Relaxed structures: Ta7Mo

One point defect at a time was put into Ta7Mo: Ta-on-Mo antisite; Ta vacancy (next to 14 Ta); Ta vacancy (next to 3 Mo and 11 Ta). The perfect cell has 32 atoms. Its lattice was held, and the atoms relaxed.

A neutral Ta-on-Mo antisite in Ta7Mo (R-3m), 32-atom cell, relaxed in r2SCAN (doubtful: the result may have an error that comes from the set-up or the analysis):
{"group": "R-3m", "cell": {"a": 9.264, "c": 22.843}, "sites": [["Mo", "9e", 0, 0.5, 0], ["Ta", "3a", 0, 0, 0], ["Ta", "3b", 0, 0, 0.5], ["Ta", "6c", 0, 0, 0.1248], ["Ta", "6c", 0, 0, 0.2474], ["Ta", "6c", 0, 0, 0.3735], ["Ta", "9d", 0, 0.5, 0.5], ["Ta", "18h", 0.0015, 0.5007, 0.1222], ["Ta", "18h", 0.0043, 0.5021, 0.7521], ["Ta", "18h", 0.0057, 0.5028, 0.3728]]}

A neutral Ta-on-Mo antisite in Ta7Mo (R-3m), 32-atom cell, relaxed in PBEsol (doubtful: the result may have an error that comes from the set-up or the analysis):
{"group": "R-3m", "cell": {"a": 9.21, "c": 22.612}, "sites": [["Mo", "9e", 0, 0.5, 0], ["Ta", "3a", 0, 0, 0], ["Ta", "3b", 0, 0, 0.5], ["Ta", "6c", 0, 0, 0.1247], ["Ta", "6c", 0, 0, 0.2479], ["Ta", "6c", 0, 0, 0.3735], ["Ta", "9d", 0, 0.5, 0.5], ["Ta", "18h", 0.0013, 0.5006, 0.1225], ["Ta", "18h", 0.0035, 0.5017, 0.7517], ["Ta", "18h", 0.005, 0.5025, 0.3731]]}

A neutral Ta vacancy (next to 14 Ta) in Ta7Mo (R-3m), 32-atom cell, relaxed in r2SCAN (doubtful: the result may have an error that comes from the set-up or the analysis):
{"group": "R-3m", "cell": {"a": 9.264, "c": 22.843}, "sites": [["Mo", "3b", 0, 0, 0.5], ["Mo", "9d", 0, 0.5, 0.5], ["Ta", "6c", 0, 0, 0.1236], ["Ta", "6c", 0, 0, 0.2537], ["Ta", "6c", 0, 0, 0.3754], ["Ta", "9e", 0, 0.5, 0], ["Ta", "18h", 0.0075, 0.5038, 0.8739], ["Ta", "18h", 0.0091, 0.5046, 0.2494], ["Ta", "18h", 0.0183, 0.5091, 0.6249]]}

A neutral Ta vacancy (next to 14 Ta) in Ta7Mo (R-3m), 32-atom cell, relaxed in PBEsol (doubtful: the result may have an error that comes from the set-up or the analysis):
{"group": "R-3m", "cell": {"a": 9.21, "c": 22.612}, "sites": [["Mo", "3b", 0, 0, 0.5], ["Mo", "9d", 0, 0.5, 0.5], ["Ta", "6c", 0, 0, 0.1234], ["Ta", "6c", 0, 0, 0.253], ["Ta", "6c", 0, 0, 0.3754], ["Ta", "9e", 0, 0.5, 0], ["Ta", "18h", 0.0071, 0.5035, 0.874], ["Ta", "18h", 0.0076, 0.5038, 0.2493], ["Ta", "18h", 0.0166, 0.5083, 0.6249]]}

A neutral Ta vacancy (next to 3 Mo and 11 Ta) in Ta7Mo (R-3m), 32-atom cell, relaxed in r2SCAN (doubtful: the result may have an error that comes from the set-up or the analysis):
{"group": "R3m", "cell": {"a": 9.264, "c": 22.843}, "sites": [["Mo", "3a", 0, 0, 0.4983], ["Mo", "9b", 0.1689, 0.3379, 0.8323], ["Ta", "3a", 0, 0, 0.0044], ["Ta", "3a", 0, 0, 0.2452], ["Ta", "3a", 0, 0, 0.379], ["Ta", "3a", 0, 0, 0.6222], ["Ta", "3a", 0, 0, 0.7498], ["Ta", "3a", 0, 0, 0.8735], ["Ta", "9b", 0.0015, 0.5008, 0.1269], ["Ta", "9b", 0.0057, 0.5028, 0.0008], ["Ta", "9b", 0.0091, 0.5045, 0.375], ["Ta", "9b", 0.0206, 0.5103, 0.7499], ["Ta", "9b", 0.1679, 0.3358, 0.9564], ["Ta", "9b", 0.1698, 0.3396, 0.2079], ["Ta", "9b", 0.1698, 0.3397, 0.5843]]}

A neutral Ta vacancy (next to 3 Mo and 11 Ta) in Ta7Mo (R-3m), 32-atom cell, relaxed in PBEsol (doubtful: the result may have an error that comes from the set-up or the analysis):
{"group": "R3m", "cell": {"a": 9.21, "c": 22.612}, "sites": [["Mo", "3a", 0, 0, 0.4981], ["Mo", "9b", 0.1686, 0.3372, 0.8325], ["Ta", "3a", 0, 0, 0.0045], ["Ta", "3a", 0, 0, 0.2447], ["Ta", "3a", 0, 0, 0.3783], ["Ta", "3a", 0, 0, 0.6225], ["Ta", "3a", 0, 0, 0.7503], ["Ta", "3a", 0, 0, 0.8737], ["Ta", "9b", 0.0015, 0.5008, 0.1266], ["Ta", "9b", 0.0058, 0.5029, 0.0006], ["Ta", "9b", 0.0081, 0.504, 0.3752], ["Ta", "9b", 0.0197, 0.5098, 0.7504], ["Ta", "9b", 0.1678, 0.3357, 0.9566], ["Ta", "9b", 0.1692, 0.3384, 0.2078], ["Ta", "9b", 0.1697, 0.3393, 0.5839]]}
